Relaxed structures: Ti3WCu2

The amount of Pd in Ti3WCu2 was varied, by putting it in place of one Cu atom in cells of 48, 24 and 12 atoms. In each cell the atoms and the lattice relaxed.

Ti3WCu2 (P4/mmm), relaxed in LDA (VASP):
{"group": "P4/mmm", "cell": {"a": 3.123, "c": 8.705}, "sites": [["Cu", "2h", 0.5, 0.5, 0.1577], ["Ti", "1a", 0, 0, 0], ["Ti", "2g", 0, 0, 0.3328], ["W", "1d", 0.5, 0.5, 0.5]]}

Ti3WCu2 (P4/mmm), relaxed in HSE06 (our DFT code):
{"group": "P4/mmm", "cell": {"a": 3.159, "c": 9.042}, "sites": [["Cu", "2h", 0.5, 0.5, 0.159], ["Ti", "1a", 0, 0, 0], ["Ti", "2g", 0, 0, 0.3364], ["W", "1d", 0.5, 0.5, 0.5]]}

Pd substituting for Cu in Ti3WCu2 (P4/mmm), 6.25% Pd, relaxed in r2SCAN (our DFT code):
{"group": "I4mm", "cell": {"a": 8.897, "c": 18.151}, "sites": [["Cu", "2a", 0, 0, 0.419], ["Cu", "2a", 0, 0, 0.5811], ["Cu", "2a", 0, 0, 0.919], ["Cu", "4b", 0, 0.5, 0.0814], ["Cu", "4b", 0, 0.5, 0.4183], ["Cu", "8c", 0.2476, 0.2476, 0.5808], ["Cu", "8c", 0.2495, 0.2495, 0.9196], ["Pd", "2a", 0, 0, 0.0766], ["Ti", "8d", 0, 0.2494, 0.5002], ["Ti", "8d", 0, 0.2494, 0.3334], ["Ti", "8d", 0, 0.2496, 0.8329], ["Ti", "8d", 0, 0.2501, 0.6674], ["Ti", "8d", 0, 0.2521, 0.1678], ["Ti", "8d", 0, 0.2541, 0.9988], ["W", "2a", 0, 0, 0.2499], ["W", "2a", 0, 0, 0.75], ["W", "4b", 0, 0.5, 0.2505], ["W", "8c", 0.2498, 0.2498, 0.2501]]}

Pd substituting for Cu in Ti3WCu2 (P4/mmm), 6.25% Pd, relaxed in PBEsol (our DFT code):
{"group": "I4mm", "cell": {"a": 8.86, "c": 17.889}, "sites": [["Cu", "2a", 0, 0, 0.4193], ["Cu", "2a", 0, 0, 0.5807], ["Cu", "2a", 0, 0, 0.9192], ["Cu", "4b", 0, 0.5, 0.0809], ["Cu", "4b", 0, 0.5, 0.4187], ["Cu", "8c", 0.2482, 0.2482, 0.5805], ["Cu", "8c", 0.2497, 0.2497, 0.9199], ["Pd", "2a", 0, 0, 0.0769], ["Ti", "8d", 0, 0.2494, 0.5002], ["Ti", "8d", 0, 0.2496, 0.3336], ["Ti", "8d", 0, 0.2496, 0.8331], ["Ti", "8d", 0, 0.2502, 0.6672], ["Ti", "8d", 0, 0.2519, 0.1676], ["Ti", "8d", 0, 0.2539, 0.9988], ["W", "2a", 0, 0, 0.2502], ["W", "2a", 0, 0, 0.75], ["W", "4b", 0, 0.5, 0.2505], ["W", "8c", 0.2498, 0.2498, 0.2502]]}

Pd substituting for Cu in Ti3WCu2 (P4/mmm), 6.25% Pd, relaxed in HSE06 (our DFT code):
{"group": "I4mm", "cell": {"a": 8.911, "c": 18.262}, "sites": [["Cu", "2a", 0, 0, 0.4205], ["Cu", "2a", 0, 0, 0.5792], ["Cu", "2a", 0, 0, 0.9183], ["Cu", "4b", 0, 0.5, 0.0806], ["Cu", "4b", 0, 0.5, 0.4193], ["Cu", "8c", 0.2474, 0.2474, 0.5802], ["Cu", "8c", 0.2491, 0.2491, 0.9204], ["Pd", "2a", 0, 0, 0.0762], ["Ti", "8d", 0, 0.2484, 0.332], ["Ti", "8d", 0, 0.2496, 0.8315], ["Ti", "8d", 0, 0.25, 0.6687], ["Ti", "8d", 0, 0.2501, 0.5001], ["Ti", "8d", 0, 0.2521, 0.9992], ["Ti", "8d", 0, 0.2531, 0.1691], ["W", "2a", 0, 0, 0.2491], ["W", "2a", 0, 0, 0.7498], ["W", "4b", 0, 0.5, 0.2508], ["W", "8c", 0.2498, 0.2498, 0.2501]]}

Pd substituting for Cu in Ti3WCu2 (P4/mmm), 12.5% Pd, relaxed in r2SCAN (our DFT code):
{"group": "I4mm", "cell": {"a": 6.297, "c": 18.174}, "sites": [["Cu", "2a", 0, 0, 0.1698], ["Cu", "2a", 0, 0, 0.666], ["Cu", "2a", 0, 0, 0.833], ["Cu", "4b", 0, 0.5, 0.1699], ["Cu", "4b", 0, 0.5, 0.3308], ["Pd", "2a", 0, 0, 0.3264], ["Ti", "8c", 0.2459, 0.2459, 0.749], ["Ti", "8c", 0.2477, 0.2477, 0.9181], ["Ti", "8c", 0.2492, 0.2492, 0.5834], ["W", "2a", 0, 0, 0.0011], ["W", "2a", 0, 0, 0.4999], ["W", "4b", 0, 0.5, 0.0003]]}

Pd substituting for Cu in Ti3WCu2 (P4/mmm), 12.5% Pd, relaxed in PBEsol (our DFT code):
{"group": "I4mm", "cell": {"a": 6.262, "c": 17.975}, "sites": [["Cu", "2a", 0, 0, 0.1698], ["Cu", "2a", 0, 0, 0.666], ["Cu", "2a", 0, 0, 0.8327], ["Cu", "4b", 0, 0.5, 0.1698], ["Cu", "4b", 0, 0.5, 0.3307], ["Pd", "2a", 0, 0, 0.3268], ["Ti", "8c", 0.2459, 0.2459, 0.749], ["Ti", "8c", 0.248, 0.248, 0.918], ["Ti", "8c", 0.2494, 0.2494, 0.5836], ["W", "2a", 0, 0, 0.001], ["W", "2a", 0, 0, 0.5], ["W", "4b", 0, 0.5, 0.0003]]}

Pd substituting for Cu in Ti3WCu2 (P4/mmm), 12.5% Pd, relaxed in HSE06 (our DFT code):
{"group": "I4mm", "cell": {"a": 6.303, "c": 18.302}, "sites": [["Cu", "2a", 0, 0, 0.1699], ["Cu", "2a", 0, 0, 0.6663], ["Cu", "2a", 0, 0, 0.8329], ["Cu", "4b", 0, 0.5, 0.1704], ["Cu", "4b", 0, 0.5, 0.3308], ["Pd", "2a", 0, 0, 0.3251], ["Ti", "8c", 0.2467, 0.2467, 0.7494], ["Ti", "8c", 0.247, 0.247, 0.9192], ["Ti", "8c", 0.2482, 0.2482, 0.5821], ["W", "2a", 0, 0, 0.0014], ["W", "2a", 0, 0, 0.499], ["W", "4b", 0, 0.5, 0.0001]]}

Pd substituting for Cu in Ti3WCu2 (P4/mmm), 25% Pd, relaxed in r2SCAN (our DFT code):
12
Lattice="-3.1487 3.1487 0 -3.1487 -3.1487 0 3.1487 0 9.16" pbc="T T T"
Pd -1.574 -1.574 1.426
Cu -1.574 1.574 1.508
Ti -3.149 0 3.101
Ti 0 0 3.101
W -1.574 -1.574 4.593
W -1.574 1.574 4.594
Ti -3.149 0 6.116
Ti 0 0 6.116
Cu -1.574 -1.574 7.67
Cu -1.574 1.574 7.652
Ti -3.149 0 9.121
Ti 0 0 9.121

Pd substituting for Cu in Ti3WCu2 (P4/mmm), 25% Pd, relaxed in PBEsol (our DFT code):
12
Lattice="-3.1355 3.1355 0 -3.1355 -3.1355 0 3.1355 0 9.0326" pbc="T T T"
Pd -1.568 -1.568 1.407
Cu -1.568 1.568 1.479
Ti -3.135 0 3.057
Ti 0 0 3.057
W -1.568 -1.568 4.53
W -1.568 1.568 4.532
Ti -3.135 0 6.032
Ti 0 0 6.032
Cu -1.568 1.568 7.548
Cu -1.568 -1.568 7.566
Ti -3.135 0 8.993
Ti 0 0 8.993

Pd substituting for Cu in Ti3WCu2 (P4/mmm), 25% Pd, relaxed in LDA (VASP):
12
Lattice="-3.1213 3.1213 0 -3.1213 -3.1213 0 3.1213 0 8.8532" pbc="T T T"
Pd -1.561 -1.561 1.366
Cu -1.561 1.561 1.433
Ti -3.121 0 2.995
Ti 0 0 2.995
W -1.561 -1.561 4.442
W -1.561 1.561 4.444
Ti -3.121 0 5.919
Ti 0 0 5.919
Cu -1.561 -1.561 7.434
Cu -1.561 1.561 7.405
Ti -3.121 0 8.811
Ti 0 0 8.811

Pd substituting for Cu in Ti3WCu2 (P4/mmm), 25% Pd, relaxed in HSE06 (our DFT code):
12
Lattice="-3.1438 3.1438 0 -3.1438 -3.1438 0 3.1438 0 9.2496" pbc="T T T"
Pd -1.572 -1.572 1.427
Cu -1.572 1.572 1.53
Ti -3.144 0 3.147
Ti 0 0 3.147
W -1.572 -1.572 4.627
W -1.572 1.572 4.635
Ti -3.144 0 6.152
Ti 0 0 6.152
Cu -1.572 1.572 7.732
Cu -1.572 -1.572 7.751
Ti -3.144 0 9.223
Ti 0 0 9.223
